Orthorhombic Cr2Co3Ni3S8 from first principles

Cr2Co3Ni3S8 was derived from MnNi3S4 (P-43m) by replacing Mn by Cr, then replacing 50% of the Ni by Co in an ordered pattern.

VASP relaxed the cell in r2SCAN, with PBE PAW potentials (S, Cr, Co, Ni), a 450 eV cutoff, Gaussian smearing of 0.1 eV. A copy was also relaxed with PBEsol (VASP) and the machine-learned potential PET-OMat-S.

Computing times, on virtual CPUs of a shared Intel Xeon server
Method | k-points | One run
r2SCAN (VASP) | 6×6×6 | not given
r2SCAN (GPAW) | 6×6×6 | 71 min on 8 CPUs
PBEsol (VASP) | 6×6×6 | not given
OFR2 (VASP) | 6×6×6 | not given
PET-OMat-S | n/a | under 1 s on 1 CPU
PBEsol+DMFT (w2dynamics) | 6×6×6 | not given
One run is the wall time to compute the 16-atom cell from scratch, at fixed geometry with those k-points, plus any analysis of its bands, orbitals and charges, which differs between methods. DMFT's k-points and times are for primitive cells, which can have fewer atoms, and one run covers its bands and all the iterations of its loop.

r2SCAN tends to overstate a metal's moments. The formation energy's elemental references include the S8 molecule. The spins were started parallel, and another order may lie lower.

The crystal is orthorhombic (F222). Its primitive cell in extended XYZ format, in Å:
16
Lattice="5.2119 0 5.22 0 5.1851 5.22 -5.2119 0 5.22" pbc="T T T"
S -3.838 1.313 6.544
S 1.33 1.346 6.591
S -3.882 3.839 9.069
S 1.373 3.872 9.116
S -1.373 3.872 6.544
S -1.33 3.839 11.811
S -1.33 1.346 9.069
S -1.373 1.313 3.896
Cr -2.606 2.593 7.807
Cr 2.606 2.593 7.853
Co 0 2.497 2.61
Co 0 2.688 7.83
Co 2.606 2.593 5.22
Ni -2.603 0 7.83
Ni 2.603 0 7.83
Ni -2.606 2.593 5.22

Property | Method and value
Formation energy (eV/atom) | PBEsol gives −0.566, PET-OMat-S gives −0.542
Spin moment per atom (μB) | PBEsol gives 0.21
Volume per atom (Å³) | PBEsol gives 16.47, PET-OMat-S gives 17.29
Bulk modulus (GPa) | PET-OMat-S gives 55

The hybrid HSE06 in the program VASP has no result, as it failed a test of convergence. Dynamical mean-field theory (PBEsol+DMFT in w2dynamics; U = 7.3 eV and J = 0.88 eV on Co d; U = 4.5 eV and J = 0.7 eV on Cr d; U = 8.5 eV and J = 0.93 eV on Ni d; a static U of 3 eV on S p) describes the paramagnet at 600 K. Such results depend on U and J, and some true Mott insulators stay metals. The paramagnet is a metal whose quasiparticles are damped, so its mass enhancement is rough. It has a mass enhancement of 2.0 and unscreened d moments of up to 1.0 μB.

At 0 K, PET-OMat-S finds no imaginary vibration at the zone centre. Its r2SCAN energy of mixing from CrNi3S4 and CrCo3S4 in the P-43m structure is −53 meV/atom.